Crystal record: Cu4ICl3 (P-43m)

Cu4ICl3 was modelled from CuI (F-43m) by replacing 75% of the I by Cl in an ordered pattern.

Method
PBEsol: plane-wave DFT (VASP), gave the structure
PET-OMAD-S: machine-learned potential, relaxed for itself
PBE: plane-wave DFT (GPAW), relaxed for itself

Computing times, on virtual CPUs of a shared server
Method | k-points | One run
PBEsol (VASP) | 5×5×5 | not given
PBE (GPAW) | 5×5×5 | 1.8 min on 2 CPUs
PET-OMAD-S | n/a | under 1 s on 1 CPU
One run is the wall time to compute the 8-atom cell from scratch, at fixed geometry with those k-points, plus any analysis of its bands, orbitals and charges, which differs between methods.

Spin-orbit coupling is left out of the properties listed below, though the crystal holds I. The formation energy's elemental references include the I2 molecule.

Properties
Property | PBEsol | PET-OMAD-S | PBE
Band gap (eV) | 0.61 | n/a | 0.58
Formation energy (eV/atom) | −0.367 | −0.350 | −0.359
Volume per atom (Å³) | 20.35 | 20.29 | 22.03
Bulk modulus (GPa) | 57 | 57 | 45
Harmonic-mean electron mass (m_e) | 0.191 | n/a | 0.203
Harmonic-mean hole mass (m_e) | 0.59 | n/a | 0.68

In PBEsol the gap is direct in this ordered cell; the valence edge is mainly Cu d; the conduction edge is mainly Cu s and Cl s. The tight-binding model GFN1-xTB disagrees on the harmonic-mean hole mass, giving 1.94 m_e.

Stability
At 0 K, PBEsol finds no imaginary vibration at the zone centre. Its PBEsol energy of mixing from CuI and CuCl in the F-43m structure is +17 meV/atom.

Structure
The crystal is cubic (P-43m). Its primitive cell in fractional coordinates:
a, b, c = 5.461, 5.461, 5.461 Å; α, β, γ = 90°, 90°, 90°
Cu 0.7689 0.7689 0.7311
Cu 0.7689 0.2311 0.2689
Cu 0.2311 0.7689 0.2689
Cu 0.2311 0.2311 0.7311
Cl 0 0 0
Cl 0 0.5 0.5
Cl 0.5 0 0.5
I 0.5 0.5 0

Cu has 3 Cl at 2.31 and 1 I at 2.54 Å.